Relaxed structures: InGaSe2

In InGaSe2, every Se atom was replaced by S or Te. Each began in the structure of InGaSe2, and the atoms and the lattice relaxed within its symmetry.

InGaS2 (P-6m2), held on the lattice of InGaSe2, relaxed in PBE+D3(BJ) (VASP):
{"group": "P-6m2", "cell": {"a": 3.9, "c": 16.232}, "sites": [["Ga", "2g", 0, 0, 0.0763], ["In", "2i", "2/3", "1/3", 0.4132], ["S", "2h", "1/3", "2/3", 0.3402], ["S", "2i", "2/3", "1/3", 0.1348]]}
